Orthorhombic PtNi2GeSi2 from first principles

The starting structure is that of NiSi (Pmmn), with 1/3 of the Si replaced by Ge and 1/3 of the Ni replaced by Pt in one ordered arrangement.

The DFT code relaxed the cell in PBEsol, with the DFT code's soft PAW datasets, plane waves to 420 eV, Gaussian smearing of 0.1 eV. A copy was also relaxed with the machine-learned potential PET-OMat-S and r2SCAN.

Computing times, on virtual CPUs of a shared Intel Xeon (Granite Rapids) server
Method | k-points | One run
PBEsol | 10×9×2 | 3.6 min on 1 CPU
r2SCAN | 10×9×2 | 1.9 min on 4 CPUs
PET-OMat-S | n/a | under 1 s on 1 CPU
One run is the wall time to compute the 12-atom cell from scratch, at fixed geometry with those k-points, plus any analysis of its bands, orbitals and charges, which differs between methods.

The density of states is a broadened average over interpolated bands, and can be 20% or more from the value at the Fermi level itself. The properties listed below are for a state with no moment on Ni.

The crystal is orthorhombic (Pmm2). Its primitive cell in extended XYZ format, in Å:
12
Lattice="3.218 0 0 0 3.332 0 0 0 14.4689" pbc="T T T"
Si 1.609 1.666 4.022
Si 1.609 1.666 8.997
Si 0 0 10.429
Si 1.609 1.666 13.519
Ni 0 0 3.238
Ni 0 0 8.166
Ni 0 0 12.715
Ni 1.609 1.666 11.275
Ge 0 0 0.625
Ge 0 0 5.59
Pt 1.609 1.666 1.635
Pt 1.609 1.666 6.601

At 0 K, PBEsol finds no imaginary vibration at the zone centre, though PET-OMat-S finds a vibration that is very soft or unstable.

Property | Method and value
Formation energy (eV/atom) | PBEsol gives −0.431, PET-OMat-S gives −0.350, r2SCAN gives −0.315
Volume per atom (Å³) | PBEsol gives 12.93, PET-OMat-S gives 13.35, r2SCAN gives 13.08
Bulk modulus (GPa) | PBEsol gives 176, PET-OMat-S gives 155
Density of states within 0.4 eV of E_F (states/eV per atom) | PBEsol gives 0.27, r2SCAN gives 0.25
Shear modulus (GPa) | PBEsol gives 58, PET-OMat-S gives 47
Highest phonon at Γ (cm⁻¹) | PBEsol gives 434, PET-OMat-S gives 415

It has no band gap in PBEsol.